Computed properties of AlGa2B3P6 (Cm)

This crystal was derived from GaBP2 (R3m; itself made from GaP by substitution) by replacing 33.3% of the Ga by Al in an ordered pattern.

We optimised the atoms and lattice with plane-wave PBE in our DFT code, keeping the symmetry. We then ran the hybrid HSE06@PBE (GPAW) on the result. For comparison we relaxed it with the machine-learned potential PET-MAD-S 1.6+D3(BJ).

Computing times, on virtual CPUs of a shared Intel Xeon (Granite Rapids) server
Method | k-points | One run
PBE (our DFT code) | 5×5×5 | not given
r2SCAN (GPAW) | 5×5×5 | 4.8 min on 2 CPUs
HSE06@PBE (GPAW) | 3×3×3 | 2 min on 2 CPUs
PET-MAD-S 1.6+D3(BJ) | n/a | under 1 s on 1 CPU
One run is the wall time to compute the 12-atom cell from scratch, at fixed geometry with those k-points, plus any analysis of its bands, orbitals and charges, which differs between methods.

The HSE06@PBE k-mesh misses a band edge, which was reached by a step of 0.10 eV along the PBE bands. The formation energy's elemental references include orthorhombic P.

The crystal is monoclinic, Cm (No. 8), with a = 6.135 Å, b = 10.627 Å, c = 6.281 Å, β = 109.0°. Its sites are B 2a (0.498, 0, 0.494), 4b (0.498, 0.3328, 0.494); P 4b (0.366, 0.1666, 0.598), 2a (0.865, 0, 0.596), 2a (0.386, 0, 0.163), 4b (0.388, 0.3337, 0.163); Al 2a (0.998, 0, 0.996); Ga 4b (0.499, 0.1665, 0.996).

Property | PBE | HSE06@PBE | PET-MAD-S 1.6+D3(BJ)
Band gap (eV) | 0.54 | 1.24 | n/a
Formation energy (eV/atom) | −0.182 | n/a | −0.270
Volume per atom (Å³) | 16.13 | n/a | 15.56
Bulk modulus (GPa) | 103 | n/a | 109

In PBE the gap is indirect; the valence edge is mainly P p.

At 0 K, PBE finds no imaginary vibration at the zone centre.